Relaxed structures: SrAl2S4

In SrAl2S4, a fraction x of the Al atoms was replaced by Ga. Every composition used one cell of 7 atoms with 2 of these sites, and the atoms and the lattice relaxed.

SrAl2S4 (I422), relaxed in LDA (GPAW):
{"group": "I422", "cell": {"a": 7.259, "c": 5.828}, "sites": [["Al", "4c", 0, 0.5, 0], ["S", "8j", 0.1671, 0.3329, 0.75], ["Sr", "2a", 0, 0, 0]]}

SrAl2S4 (I422), relaxed in SCAN (GPAW):
{"group": "I422", "cell": {"a": 7.468, "c": 5.886}, "sites": [["Al", "4c", 0, 0.5, 0], ["S", "8j", 0.1619, 0.3381, 0.75], ["Sr", "2a", 0, 0, 0]]}

SrAl2S4 (I422), relaxed in MS1 (VASP):
{"group": "I422", "cell": {"a": 7.562, "c": 5.92}, "sites": [["Al", "4c", 0, 0.5, 0], ["S", "8j", 0.1596, 0.3404, 0.75], ["Sr", "2a", 0, 0, 0]]}

SrAl2S4 (I422), relaxed in HSE12 (VASP):
{"group": "I422", "cell": {"a": 7.487, "c": 5.876}, "sites": [["Al", "4c", 0, 0.5, 0], ["S", "8j", 0.161, 0.339, 0.75], ["Sr", "2a", 0, 0, 0]]}

SrAlGaS4 (I222), relaxed in LDA (GPAW):
{"group": "I222", "cell": {"a": 5.865, "b": 7.203, "c": 7.294}, "sites": [["Al", "2c", 0, 0, 0.5], ["Ga", "2d", 0, 0.5, 0], ["S", "8k", 0.2456, 0.1707, 0.6677], ["Sr", "2a", 0, 0, 0]]}

SrAlGaS4 (I222), relaxed in SCAN (GPAW):
{"group": "I222", "cell": {"a": 5.931, "b": 7.418, "c": 7.495}, "sites": [["Al", "2c", 0, 0, 0.5], ["Ga", "2d", 0, 0.5, 0], ["S", "8k", 0.2455, 0.165, 0.6628], ["Sr", "2a", 0, 0, 0]]}

SrAlGaS4 (I222), relaxed in MS1 (VASP):
{"group": "I222", "cell": {"a": 5.961, "b": 7.49, "c": 7.611}, "sites": [["Al", "2c", 0, 0, 0.5], ["Ga", "2d", 0, 0.5, 0], ["S", "8k", 0.2465, 0.1626, 0.6595], ["Sr", "2a", 0, 0, 0]]}

SrAlGaS4 (I222), relaxed in HSE12 (VASP):
{"group": "I222", "cell": {"a": 5.918, "b": 7.444, "c": 7.504}, "sites": [["Al", "2c", 0, 0, 0.5], ["Ga", "2d", 0, 0.5, 0], ["S", "8k", 0.2466, 0.1634, 0.6614], ["Sr", "2a", 0, 0, 0]]}

SrGa2S4 (I422), relaxed in SCAN (GPAW):
{"group": "I422", "cell": {"a": 7.442, "c": 5.983}, "sites": [["Ga", "4c", 0, 0.5, 0], ["S", "8j", 0.1657, 0.3343, 0.75], ["Sr", "2a", 0, 0, 0]]}

SrGa2S4 (I422), relaxed in MS1 (VASP):
{"group": "I422", "cell": {"a": 7.536, "c": 6.023}, "sites": [["Ga", "4c", 0, 0.5, 0], ["S", "8j", 0.1621, 0.3379, 0.75], ["Sr", "2a", 0, 0, 0]]}

SrGa2S4 (I422), relaxed in HSE12 (VASP):
{"group": "I422", "cell": {"a": 7.462, "c": 5.972}, "sites": [["Ga", "4c", 0, 0.5, 0], ["S", "8j", 0.1635, 0.3365, 0.75], ["Sr", "2a", 0, 0, 0]]}

SrGa2S4 (I422), relaxed in LDA (SIESTA):
{"group": "I422", "cell": {"a": 7.222, "c": 5.903}, "sites": [["Ga", "4c", 0, 0.5, 0], ["S", "8j", 0.1714, 0.3286, 0.75], ["Sr", "2a", 0, 0, 0]]}
